Hexagonal WTaRh6 from first principles

This crystal was built from WMoRh6 (P-6m2) by replacing Mo by Ta.

We optimised the atoms and lattice with plane-wave r2SCAN, keeping the symmetry. For comparison we relaxed it with PBEsol.

Computing times, on virtual CPUs of a shared AMD EPYC server
Method | k-points | One run
r2SCAN | 8×8×9 | 74 s on 1 CPU
PBEsol | 8×8×9 | 52 s on 1 CPU
r2SCAN+SOC | 8×8×9 | 90 s on 2 CPUs
HSE06 | 7×7×7 | 1.9 min on 8 CPUs
HSE12 | 7×7×7 | 2.1 min on 8 CPUs
One run is the wall time to compute the 8-atom cell from scratch, at fixed geometry with those k-points, plus any analysis of its bands, orbitals and charges, which differs between methods.

The resistivity is only the part that phonons cause in a perfect, ordered crystal, by the Boltzmann equation with harmonic phonons and no thermal expansion. In tests, half of 74 compounds measured 1.1 to 2 times r2SCAN's value, or 1.2 to 2.1 times PBEsol's, in part from their defects. A quarter measured more, carbides often several times as much, and a few about a third less than was computed. Spin-orbit coupling is left out, and can matter with Ta or W: in tests with Ta, W, Re, Ir and Pt, leaving it out put the resistivity 4 to 36% low. The mean over directions is the inverse of the mean conductivity, and is near a polycrystal's value.

The crystal is hexagonal (P-6m2). Its primitive cell in POSCAR format:
WTaRh6
1.0
5.4806 0 0
-2.7403 4.7464 0
0 0 4.373
Ta Rh W
1 6 1
Direct
0.3333 0.6667 0.5
0.5025 0.4975 0
0.995 0.4975 0
0.5025 0.005 0
0.8334 0.1666 0.5
0.3331 0.1666 0.5
0.8334 0.6669 0.5
0 0 0

Property | r2SCAN | PBEsol
Formation energy (eV/atom) | −0.458 | −0.458
Volume per atom (Å³) | 14.22 | 14.03
Resistivity from phonons at 300 K (mean over directions), in μΩ cm | 15.1 | 13.3
Bulk modulus (GPa) | n/a | 308

It has no band gap in r2SCAN, and the states at the Fermi level are mainly Rh d. It has none in HSE06 or HSE12 either.

At 0 K, r2SCAN finds no imaginary vibration in a supercell of 96 atoms.